Computed properties of La2Co2Ge (R-3m)

This crystal was built from La2Co2Si (R-3m) by replacing Si by Ge.

r2SCAN: meta-GGA DFT (our DFT code), gave the structure
HSE06: hybrid DFT (our DFT code), relaxed for itself
PBEsol: plane-wave DFT (our DFT code), relaxed for itself
RPA@r2SCAN: random-phase approximation (VASP), at the r2SCAN geometry

Computing times, on virtual CPUs of a shared AMD EPYC server
Method | k-points | One run
r2SCAN (our DFT code) | 10×10×10 | 92 s on 1 CPU
r2SCAN (VASP) | 10×10×10 | not given
PBEsol (our DFT code) | 10×10×10 | 54 s on 1 CPU
OFR2 (VASP) | 10×10×10 | not given
r2SCAN+rVV10 (our DFT code) | 10×10×10 | 68 s on 1 CPU
HSE06 (our DFT code) | 8×8×8 | 2 min on 8 CPUs
RPA@r2SCAN (VASP) | n/a | not given
PBEsol+DMFT (w2dynamics) | 10×10×10 | not given
One run is the wall time to compute the 5-atom cell from scratch, at fixed geometry with those k-points, plus any analysis of its bands, orbitals and charges, which differs between methods. The RPA's time for a cell covers about twenty starts of its program, on the primitive cell and several k-meshes, which count as one run. DMFT's k-points and times are for primitive cells, which can have fewer atoms, and one run covers its bands and all the iterations of its loop.

The properties listed below are for a state with no moment on Co. The RPA's numerical error is about 5 meV per atom in a crystal with a clear gap and 15 in one without, or at times three times that, so it doesn't resolve smaller differences. Its formation energies count from magnetic elements whose own energies can be 0.1 to 0.2 eV per atom off. HSE06 tends to make a metal's bands too wide and its moments too large, so a GGA is often nearer to measurement. The density of states is a broadened average over interpolated bands, and can be 20% or more from the value at the Fermi level itself.

Formation energy (eV/atom): r2SCAN gives −0.220, HSE06 gives −0.098, PBEsol gives −0.321, RPA@r2SCAN gives −0.175
Volume per atom (Å³): r2SCAN gives 24.49, HSE06 gives 25.58, PBEsol gives 23.68
Density of states at E_F (states/eV per atom): r2SCAN gives 1.07, HSE06 gives 0.70, PBEsol gives 1.14
Highest phonon at Γ (cm⁻¹): PBEsol gives 283

It has no band gap in r2SCAN, and the states at the Fermi level are mainly La d and Co d. It has none in HSE06 either. Dynamical mean-field theory (PBEsol+DMFT in w2dynamics; U = 7.3 eV and J = 0.88 eV on Co d; no 4f states) describes the paramagnet at 600 K. Such results depend on U and J. The paramagnet is a Fermi liquid. It has a mass enhancement of 1.2 and no large unscreened d moment.

At 0 K, PBEsol finds it unstable against strain.

The crystal is trigonal, R-3m (No. 166, hexagonal axes), with a = 4.022 Å, c = 26.216 Å. Its sites are Ge 3a (0, 0, 0); Co 6c (0, 0, 0.3112); La 6c (0, 0, 0.4210).